Relaxed structures: Ge3N4

One point defect at a time was put into Ge3N4: N vacancy; Ge interstitial. The perfect cell has 28 atoms. Its lattice was held, and the atoms relaxed.

A neutral N vacancy in Ge3N4 (I-43d), 28-atom cell, spin-polarized, relaxed in PBE (Quantum ESPRESSO):
{"group": "R3", "cell": {"a": 9.727, "c": 11.913}, "sites": [["Ge", "9b", 0.1645, 0.4572, 0.2084], ["Ge", "9b", 0.1654, 0.7076, 0.9592], ["Ge", "9b", 0.1665, 0.4579, 0.708], ["Ge", "9b", 0.1737, 0.7054, 0.457], ["N", "3a", 0, 0, 0.0194], ["N", "3a", 0, 0, 0.2791], ["N", "3a", 0, 0, 0.5371], ["N", "9b", 0.1469, 0.7932, 0.8238], ["N", "9b", 0.1479, 0.3515, 0.0742], ["N", "9b", 0.1503, 0.7981, 0.3246], ["N", "9b", 0.1514, 0.3529, 0.5739]]}

A neutral Ge interstitial in Ge3N4 (I-43d), 28-atom cell, relaxed in PBE (Quantum ESPRESSO):
29
Lattice="-6.8781 0 0 0 -6.8781 0 0 0 6.8781" pbc="T T T"
N -0.034 -6.792 0.108
N -0.322 -3.466 0.13
Ge -5.045 -0.432 0.132
Ge -3.06 -5.308 0.484
N -4.689 -5.678 1.076
N -5.052 -1.639 1.521
Ge -6.244 -3.032 1.616
N -1.907 -1.556 1.624
Ge -0.825 -0.034 1.802
N -1.779 -5.337 1.876
Ge -4.889 -4.58 2.447
Ge -3.519 -1.693 2.537
N -0.282 -3.201 3.263
Ge -1.737 -4.285 3.407
N -6.78 -0.262 3.418
N -3.5 -3.45 3.451
N -3.604 -0.23 3.616
Ge -5.242 -6.23 3.883
Ge -6.85 -1.825 4.416
Ge -2.38 -0.078 4.948
N -1.542 -5.288 4.96
N -1.61 -1.717 5.173
N -5.351 -5.04 5.341
Ge -4.402 -3.41 5.3
N -5.312 -1.812 5.415
Ge -0.099 -5.1 6.175
N -3.244 -0.066 6.507
N -3.251 -3.563 6.722
Ge -1.836 -2.405 6.85
